Relaxed structures: PbF2

In PbF2, a fraction x of the Pb atoms was replaced by Sr. Every composition used one cell of 12 atoms with 4 of these sites, and the atoms and the lattice relaxed.

SrPbF4 (P4/mmm), relaxed in PBEsol (VASP):
{"group": "P4/mmm", "cell": {"a": 4.121, "c": 5.835}, "sites": [["F", "4i", 0, 0.5, 0.2444], ["Pb", "1d", 0.5, 0.5, 0.5], ["Sr", "1a", 0, 0, 0]]}

SrPbF4 (P4/mmm), relaxed in PBE (Quantum ESPRESSO):
{"group": "P4/mmm", "cell": {"a": 4.189, "c": 5.931}, "sites": [["F", "4i", 0, 0.5, 0.2441], ["Pb", "1d", 0.5, 0.5, 0.5], ["Sr", "1a", 0, 0, 0]]}
